Relaxed structures: Ga3N2P

In Ga3N2P, every Ga atom was replaced by Al or In. Each began in the structure of Ga3N2P, and the atoms and the lattice relaxed within its symmetry.

Ga3N2P (Cmc21), relaxed in HSE06 (VASP):
{"group": "Cmc2_1", "cell": {"a": 10.233, "b": 5.872, "c": 5.535}, "sites": [["Ga", "4a", 0, 0.2177, 0.542], ["Ga", "8b", 0.1879, 0.3492, 0.9808], ["N", "8b", 0.1743, 0.344, 0.623], ["P", "4a", 0, 0.1727, 0.1256]]}

Ga3N2P (Cmc21), relaxed in PBEsol (VASP):
{"group": "Cmc2_1", "cell": {"a": 10.21, "b": 5.861, "c": 5.529}, "sites": [["Ga", "4a", 0, 0.2181, 0.5419], ["Ga", "8b", 0.1878, 0.3487, 0.9806], ["N", "8b", 0.1744, 0.3444, 0.6231], ["P", "4a", 0, 0.1721, 0.1257]]}

Ga3N2P (Cmc21), relaxed in r2SCAN (VASP):
{"group": "Cmc2_1", "cell": {"a": 10.239, "b": 5.873, "c": 5.549}, "sites": [["Ga", "4a", 0, 0.2156, 0.5405], ["Ga", "8b", 0.1872, 0.3491, 0.9811], ["N", "8b", 0.1741, 0.3433, 0.6232], ["P", "4a", 0, 0.1735, 0.1259]]}

Al3N2P (Cmc21), relaxed in HSE06 (VASP):
{"group": "Cmc2_1", "cell": {"a": 10.118, "b": 5.754, "c": 5.332}, "sites": [["Al", "4a", 0, 0.2284, 0.5592], ["Al", "8b", 0.1927, 0.3536, 0.9778], ["N", "8b", 0.1765, 0.3445, 0.6203], ["P", "4a", 0, 0.1762, 0.1196]]}

In3N2P (Cmc21), relaxed in HSE06 (VASP):
{"group": "Cmc2_1", "cell": {"a": 11.239, "b": 6.454, "c": 6.048}, "sites": [["In", "4a", 0, 0.211, 0.5418], ["In", "8b", 0.1868, 0.3505, 0.9821], ["N", "8b", 0.1734, 0.3408, 0.6225], ["P", "4a", 0, 0.1757, 0.1241]]}

In3N2P (Cmc21), relaxed in PBEsol (VASP):
{"group": "Cmc2_1", "cell": {"a": 11.224, "b": 6.445, "c": 6.044}, "sites": [["In", "4a", 0, 0.2112, 0.5419], ["In", "8b", 0.1867, 0.3503, 0.9819], ["N", "8b", 0.1735, 0.3409, 0.6226], ["P", "4a", 0, 0.1754, 0.1242]]}

In3N2P (Cmc21), relaxed in r2SCAN (VASP):
{"group": "Cmc2_1", "cell": {"a": 11.27, "b": 6.466, "c": 6.068}, "sites": [["In", "4a", 0, 0.21, 0.5413], ["In", "8b", 0.1867, 0.3508, 0.9821], ["N", "8b", 0.1734, 0.3402, 0.6227], ["P", "4a", 0, 0.1767, 0.1242]]}

Al3N2P (Cmc21), held on the lattice of Ga3N2P, relaxed in HSE06 (VASP):
{"group": "Cmc2_1", "cell": {"a": 10.23, "b": 5.87, "c": 5.534}, "sites": [["Al", "4a", 0, 0.2261, 0.553], ["Al", "8b", 0.192, 0.3536, 0.9778], ["N", "8b", 0.176, 0.3446, 0.6218], ["P", "4a", 0, 0.1756, 0.1226]]}

Al3N2P (Cmc21), held on the lattice of Ga3N2P, relaxed in PBEsol (VASP):
{"group": "Cmc2_1", "cell": {"a": 10.21, "b": 5.861, "c": 5.529}, "sites": [["Al", "4a", 0, 0.2273, 0.5549], ["Al", "8b", 0.1925, 0.3538, 0.977], ["N", "8b", 0.1763, 0.345, 0.6219], ["P", "4a", 0, 0.1755, 0.1224]]}

Al3N2P (Cmc21), held on the lattice of Ga3N2P, relaxed in r2SCAN (VASP):
{"group": "Cmc2_1", "cell": {"a": 10.24, "b": 5.873, "c": 5.549}, "sites": [["Al", "4a", 0, 0.2249, 0.5521], ["Al", "8b", 0.1917, 0.3535, 0.9781], ["N", "8b", 0.1759, 0.3442, 0.622], ["P", "4a", 0, 0.1761, 0.1228]]}
